Relaxed structures: Pd6AuIn5

Films of Pd6AuIn5 with (001) faces were cut to different thicknesses. Each has the bulk's composition, and bare surfaces. Indices refer to the conventional cell of the ordered crystal (Immm). On the cubic axes of the simpler crystal in which In and Au aren't told apart, (001) is of the type {110}. The in-plane lattice was held at the bulk's, and all atoms relaxed.

Pd6AuIn5 (Immm), relaxed in PBEsol (VASP):
{"group": "Immm", "cell": {"a": 4.522, "b": 6.562, "c": 13.638}, "sites": [["Au", "2b", 0, 0.5, 0.5], ["In", "2c", 0, 0, 0.5], ["In", "4i", 0, 0, 0.1571], ["In", "4j", 0, 0.5, 0.1685], ["Pd", "4g", 0, 0.2639, 0], ["Pd", "8l", 0, 0.2434, 0.3285]]}

The (001) surface of Pd6AuIn5 (Immm), 6.8 Å film, relaxed in r2SCAN (VASP):
12
Lattice="6.6021 0 0 0 4.5609 0 0 0 17.6763" pbc="T T F"
In 0 2.28 6.312
In 3.301 2.28 6.598
Pd 1.598 0 6.669
Pd 5.004 0 6.669
In 0 0 8.838
Au 3.301 0 8.838
Pd 1.558 2.28 8.838
Pd 5.045 2.28 8.838
Pd 1.598 0 11.008
Pd 5.004 0 11.008
In 3.301 2.28 11.079
In 0 2.28 11.365

The (001) surface of Pd6AuIn5 (Immm), 6.8 Å film, relaxed in PBEsol (VASP):
12
Lattice="6.5621 0 0 0 4.5223 0 0 0 17.6763" pbc="T T F"
In 0 2.261 6.335
In 3.281 2.261 6.613
Pd 1.592 0 6.692
Pd 4.97 0 6.692
In 0 0 8.838
Au 3.281 0 8.838
Pd 1.558 2.261 8.838
Pd 5.004 2.261 8.838
Pd 1.592 0 10.985
Pd 4.97 0 10.985
In 3.281 2.261 11.063
In 0 2.261 11.342

The (001) surface of Pd6AuIn5 (Immm), 13.6 Å film, relaxed in r2SCAN (VASP):
24
Lattice="6.6021 0 0 0 4.5609 0 0 0 24.4947" pbc="T T F"
In 0 2.28 6.288
Pd 1.605 0 6.641
Pd 4.997 0 6.641
In 3.301 2.28 6.57
In 0 0 8.824
Pd 1.55 2.28 8.809
Pd 5.052 2.28 8.809
Au 3.301 0 8.864
In 3.301 2.28 10.969
In 0 2.28 11.133
Pd 1.597 0 11.159
Pd 5.005 0 11.159
Pd 1.704 2.28 13.336
Pd 4.899 2.28 13.336
In 3.301 0 13.361
In 0 0 13.525
Au 0 2.28 15.63
Pd 1.751 0 15.686
Pd 4.851 0 15.686
In 3.301 2.28 15.671
In 0 0 17.925
Pd 1.696 2.28 17.854
Pd 4.906 2.28 17.854
In 3.301 0 18.207

The (001) surface of Pd6AuIn5 (Immm), 13.6 Å film, relaxed in PBEsol (VASP):
24
Lattice="6.5621 0 0 0 4.5223 0 0 0 24.4947" pbc="T T F"
In 0 2.261 6.342
In 3.281 2.261 6.608
Pd 1.601 0 6.698
Pd 4.962 0 6.698
Pd 1.549 2.261 8.828
Pd 5.013 2.261 8.828
In 0 0 8.861
Au 3.281 0 8.899
In 3.281 2.261 10.978
In 0 2.261 11.138
Pd 1.59 0 11.167
Pd 4.972 0 11.167
Pd 1.691 2.261 13.328
Pd 4.871 2.261 13.328
In 3.281 0 13.356
In 0 0 13.516
Au 0 2.261 15.596
In 3.281 2.261 15.634
Pd 1.732 0 15.666
Pd 4.83 0 15.666
Pd 1.68 2.261 17.797
Pd 4.882 2.261 17.797
In 0 0 17.887
In 3.281 0 18.153

The (001) surface of Pd6AuIn5 (Immm), 20.5 Å film, relaxed in r2SCAN (VASP):
36
Lattice="6.6021 0 0 0 4.5609 0 0 0 31.3131" pbc="T T F"
In 0 2.28 6.243
In 3.301 2.28 6.533
Pd 1.601 0 6.604
Pd 5.001 0 6.604
In 0 0 8.792
Au 3.301 0 8.831
Pd 1.552 2.28 8.769
Pd 5.051 2.28 8.769
In 3.301 2.28 10.926
Pd 1.598 0 11.129
Pd 5.004 0 11.129
In 0 2.28 11.091
In 3.301 0 13.33
Pd 1.701 2.28 13.285
Pd 4.902 2.28 13.285
In 0 0 13.493
Pd 1.745 0 15.657
Pd 4.857 0 15.657
Au 0 2.28 15.657
In 3.301 2.28 15.657
In 0 0 17.82
In 3.301 0 17.983
Pd 1.701 2.28 18.028
Pd 4.902 2.28 18.028
Pd 1.598 0 20.184
Pd 5.004 0 20.184
In 0 2.28 20.222
In 3.301 2.28 20.387
In 0 0 22.521
Au 3.301 0 22.483
Pd 1.552 2.28 22.544
Pd 5.051 2.28 22.544
Pd 1.601 0 24.709
Pd 5.001 0 24.709
In 3.301 2.28 24.78
In 0 2.28 25.07

The (001) surface of Pd6AuIn5 (Immm), 20.5 Å film, relaxed in PBEsol (VASP):
36
Lattice="6.5621 0 0 0 4.5223 0 0 0 31.3131" pbc="T T F"
In 0 2.261 6.341
In 3.281 2.261 6.612
Pd 1.598 0 6.704
Pd 4.964 0 6.704
Pd 1.55 2.261 8.828
Pd 5.012 2.261 8.828
In 0 0 8.866
Au 3.281 0 8.903
In 3.281 2.261 10.975
In 0 2.261 11.134
Pd 1.589 0 11.172
Pd 4.973 0 11.172
Pd 1.686 2.261 13.318
Pd 4.876 2.261 13.318
In 3.281 0 13.354
In 0 0 13.518
Pd 1.733 0 15.657
Pd 4.829 0 15.657
Au 0 2.261 15.657
In 3.281 2.261 15.657
In 0 0 17.795
In 3.281 0 17.959
Pd 1.686 2.261 17.996
Pd 4.876 2.261 17.996
Pd 1.589 0 20.141
Pd 4.973 0 20.141
In 0 2.261 20.179
In 3.281 2.261 20.338
In 0 0 22.447
Au 3.281 0 22.41
Pd 1.55 2.261 22.485
Pd 5.012 2.261 22.485
Pd 1.598 0 24.609
Pd 4.964 0 24.609
In 3.281 2.261 24.701
In 0 2.261 24.972
